K2LuInO4 (P2/m)

This crystal was built from K2ScInO4 (P2/m) by replacing Sc by Lu.

How was it computed?
The geometry is from r2SCAN (our DFT code, 500 eV cutoff) under symmetry constraints. Single-point runs followed with the hybrid HSE06 (our DFT code). Values from PBEsol (our DFT code) and the machine-learned potential SevenNet-0 follow a separate relaxation.

Computing times, on virtual CPUs of a shared AMD EPYC server
Method | k-points | One run
r2SCAN (our DFT code) | 5×8×4 | 59 s on 1 CPU
PBEsol (our DFT code) | 5×8×4 | 32 s on 1 CPU
r2SCAN+D3(BJ) (our DFT code) | 5×8×4 | 33 s on 1 CPU
MVS (VASP) | 5×8×4 | not given
HSE06 (our DFT code) | 3×5×3 | 42 s on 1 CPU
r2SCANh (our DFT code) | 3×5×3 | 47 s on 1 CPU
SevenNet-0 | n/a | under 1 s on 1 CPU
One run is the wall time to compute the 8-atom cell from scratch, at fixed geometry with those k-points, plus any analysis of its bands, orbitals and charges, which differs between methods.

Where are the atoms?
The crystal is monoclinic, P2/m (No. 10), with a = 5.774 Å, b = 3.343 Å, c = 6.466 Å, β = 107.6°. Its sites are O 2m (0.228, 0, 0.687), 2n (0.274, 1/2, 0.314); K 1a (0, 0, 0), 1e (1/2, 1/2, 0); Lu 1f (0, 1/2, 1/2); In 1g (1/2, 0, 1/2). K has 6 O at 2.73 Å; Lu has 6 O at 2.24 to 2.26 Å; In has 6 O at 2.23 to 2.25 Å.

What does the calculation predict?
Band gap (eV): r2SCAN gives 3.00, HSE06 gives 4.14, PBEsol gives 2.36
Formation energy (eV/atom): r2SCAN gives −2.397, PBEsol gives −2.207, SevenNet-0 gives −2.224
Volume per atom (Å³): r2SCAN gives 14.87, PBEsol gives 14.72, SevenNet-0 gives 15.33
Mean static permittivity: r2SCAN gives 11.7, PBEsol gives 12.9
Bulk modulus (GPa): PBEsol gives 94, SevenNet-0 gives 86
Harmonic-mean electron mass (m_e): r2SCAN gives 0.349, PBEsol gives 0.324
Long-wavelength refractive index: r2SCAN gives 1.88, PBEsol gives 1.97
Shear modulus (GPa): PBEsol gives 54, SevenNet-0 gives 45

In r2SCAN the gap is nearly direct; the valence edge is mainly O p and Lu f.

What is known of its stability?
At 0 K, r2SCAN finds no imaginary vibration at the zone centre.